Relaxed structures: LiBi4Nb3O14

In LiBi4Nb3O14, every Nb atom was replaced by Sb or Ta. Each began in the structure of LiBi4Nb3O14, and the atoms and the lattice relaxed within its symmetry.

LiBi4Nb3O14 (C2/c), relaxed in r2SCAN:
{"group": "C2/c", "cell": {"a": 13.081, "b": 7.698, "c": 12.185, "beta": 101.7}, "sites": [["Bi", "8f", 0.1163, 0.3922, 0.0072], ["Bi", "8f", 0.1165, 0.1408, 0.4787], ["Li", "4e", 0, 0.4705, 0.25], ["Nb", "4e", 0, 0.1299, 0.75], ["Nb", "8f", 0.248, 0.375, 0.7598], ["O", "8f", 0.0033, 0.1441, 0.9148], ["O", "8f", 0.0174, 0.4089, 0.4105], ["O", "8f", 0.1074, 0.3329, 0.7799], ["O", "8f", 0.1114, 0.0337, 0.2707], ["O", "8f", 0.2016, 0.3532, 0.5874], ["O", "8f", 0.2037, 0.3536, 0.2173], ["O", "8f", 0.2093, 0.053, 0.0886]]}

LiBi4Nb3O14 (C2/c), relaxed in PBEsol:
{"group": "C2/c", "cell": {"a": 13.052, "b": 7.651, "c": 12.084, "beta": 101.61}, "sites": [["Bi", "8f", 0.1166, 0.1397, 0.4748], ["Bi", "8f", 0.1171, 0.3902, 0.0068], ["Li", "4e", 0, 0.4693, 0.25], ["Nb", "4e", 0, 0.1321, 0.75], ["Nb", "8f", 0.2488, 0.3746, 0.7599], ["O", "8f", 0.0043, 0.1422, 0.9156], ["O", "8f", 0.0186, 0.4054, 0.4101], ["O", "8f", 0.1073, 0.3312, 0.781], ["O", "8f", 0.1111, 0.0368, 0.2696], ["O", "8f", 0.2037, 0.3508, 0.5876], ["O", "8f", 0.2043, 0.3581, 0.2175], ["O", "8f", 0.2097, 0.0604, 0.0856]]}

LiBi4Nb3O14 (C2/c), relaxed in r2SCAN+D3(BJ):
{"group": "C2/c", "cell": {"a": 13.039, "b": 7.665, "c": 12.122, "beta": 101.72}, "sites": [["Bi", "8f", 0.1163, 0.1411, 0.4768], ["Bi", "8f", 0.1166, 0.3912, 0.0068], ["Li", "4e", 0, 0.4689, 0.25], ["Nb", "4e", 0, 0.1323, 0.75], ["Nb", "8f", 0.2486, 0.3758, 0.7599], ["O", "8f", 0.0035, 0.144, 0.9153], ["O", "8f", 0.0174, 0.4083, 0.4101], ["O", "8f", 0.1073, 0.3335, 0.7807], ["O", "8f", 0.1112, 0.0343, 0.2701], ["O", "8f", 0.202, 0.3522, 0.5873], ["O", "8f", 0.2035, 0.3548, 0.2175], ["O", "8f", 0.209, 0.0549, 0.0871]]}

LiBi4Sb3O14 (C2/c), relaxed in PBEsol (doubtful: two programs disagree under PBEsol):
{"group": "C2/c", "cell": {"a": 13.052, "b": 7.57, "c": 12.201, "beta": 101.29}, "sites": [["Bi", "8f", 0.1169, 0.135, 0.4731], ["Bi", "8f", 0.1177, 0.3851, 0.0082], ["Li", "4e", 0, 0.447, 0.25], ["O", "8f", 0.0077, 0.1346, 0.9141], ["O", "8f", 0.022, 0.396, 0.4138], ["O", "8f", 0.1041, 0.3379, 0.7786], ["O", "8f", 0.1072, 0.0521, 0.2732], ["O", "8f", 0.1986, 0.3619, 0.2174], ["O", "8f", 0.2094, 0.3493, 0.591], ["O", "8f", 0.2102, 0.0746, 0.0839], ["Sb", "4e", 0, 0.1407, 0.75], ["Sb", "8f", 0.2496, 0.389, 0.7556]]}

LiBi4Sb3O14 (C2/c), relaxed in r2SCAN+D3(BJ):
{"group": "C2/c", "cell": {"a": 12.977, "b": 7.54, "c": 12.207, "beta": 101.38}, "sites": [["Bi", "8f", 0.1168, 0.1354, 0.4747], ["Bi", "8f", 0.1176, 0.3855, 0.0083], ["Li", "4e", 0, 0.4483, 0.25], ["O", "8f", 0.0067, 0.1366, 0.9133], ["O", "8f", 0.0207, 0.3998, 0.4132], ["O", "8f", 0.1046, 0.3374, 0.7777], ["O", "8f", 0.1076, 0.0489, 0.2726], ["O", "8f", 0.1995, 0.3596, 0.2183], ["O", "8f", 0.2078, 0.3505, 0.5915], ["O", "8f", 0.2097, 0.069, 0.0858], ["Sb", "4e", 0, 0.1416, 0.75], ["Sb", "8f", 0.2497, 0.391, 0.7551]]}

LiBi4Ta3O14 (C2/c), relaxed in PBEsol:
{"group": "C2/c", "cell": {"a": 13.058, "b": 7.599, "c": 12.136, "beta": 101.56}, "sites": [["Bi", "8f", 0.1163, 0.1386, 0.4748], ["Bi", "8f", 0.1175, 0.3896, 0.0082], ["Li", "4e", 0, 0.464, 0.25], ["O", "8f", 0.0046, 0.14, 0.9152], ["O", "8f", 0.0189, 0.4051, 0.4102], ["O", "8f", 0.107, 0.3316, 0.7795], ["O", "8f", 0.1107, 0.0384, 0.2692], ["O", "8f", 0.2037, 0.3505, 0.5884], ["O", "8f", 0.2052, 0.3581, 0.219], ["O", "8f", 0.2106, 0.0628, 0.0844], ["Ta", "4e", 0, 0.1402, 0.75], ["Ta", "8f", 0.2497, 0.114, 0.2416]]}

LiBi4Ta3O14 (C2/c), relaxed in r2SCAN+D3(BJ):
{"group": "C2/c", "cell": {"a": 13.031, "b": 7.6, "c": 12.17, "beta": 101.63}, "sites": [["Bi", "8f", 0.1159, 0.1394, 0.4763], ["Bi", "8f", 0.1174, 0.3908, 0.0083], ["Li", "4e", 0, 0.4637, 0.25], ["O", "8f", 0.0038, 0.1407, 0.9148], ["O", "8f", 0.0177, 0.4079, 0.4102], ["O", "8f", 0.1069, 0.3329, 0.7791], ["O", "8f", 0.1109, 0.0368, 0.2696], ["O", "8f", 0.2019, 0.3522, 0.5883], ["O", "8f", 0.2047, 0.3558, 0.2191], ["O", "8f", 0.2103, 0.0574, 0.0861], ["Ta", "4e", 0, 0.1409, 0.75], ["Ta", "8f", 0.2495, 0.1132, 0.2417]]}
